Relaxed structures: ZnS

Films of ZnS with (110) faces were cut to different thicknesses. Each has the bulk's composition, and bare surfaces. The in-plane lattice was held at the bulk's, and all atoms relaxed.

The (110) surface of ZnS (F-43m), 5.7 Å film, relaxed in r2SCAN (VASP):
6
Lattice="5.3868 0 0 0 3.8091 0 0 0 16.7894" pbc="T T F"
S 1.384 0 6.374
Zn 2.487 1.905 6.852
Zn 0.189 0 8.395
S 4.19 1.905 8.395
Zn 2.487 1.905 9.938
S 1.384 0 10.415

The (110) surface of ZnS (F-43m), 7.6 Å film, relaxed in r2SCAN (VASP):
8
Lattice="5.3868 0 0 0 3.8091 0 0 0 18.684" pbc="T T F"
S 1.385 0 6.34
Zn 2.436 1.905 6.939
Zn 0.114 0 8.26
S 4.145 1.905 8.44
S 1.452 0 10.244
Zn 2.807 1.905 10.424
Zn 5.129 0 11.746
S 4.079 1.905 12.344

The (110) surface of ZnS (F-43m), 9.5 Å film, relaxed in r2SCAN (VASP):
10
Lattice="5.3868 0 0 0 3.8091 0 0 0 20.5787" pbc="T T F"
S 1.351 0 6.345
Zn 2.42 1.905 6.889
Zn 0.109 0 8.301
S 4.134 1.905 8.387
S 1.405 0 10.289
Zn 2.77 1.905 10.289
S 4.134 1.905 12.191
Zn 0.109 0 12.278
Zn 2.42 1.905 13.689
S 1.351 0 14.234

The (110) surface of ZnS (F-43m), 11.4 Å film, relaxed in r2SCAN (VASP):
12
Lattice="5.3868 0 0 0 3.8091 0 0 0 22.4734" pbc="T T F"
S 1.345 0 6.341
Zn 2.4 1.905 6.914
Zn 0.079 0 8.276
S 4.12 1.905 8.408
S 1.411 0 10.246
Zn 2.765 1.905 10.334
Zn 0.072 0 12.139
S 4.104 1.905 12.227
S 1.427 0 14.066
Zn 2.773 1.905 14.197
Zn 5.093 0 15.559
S 4.039 1.905 16.132
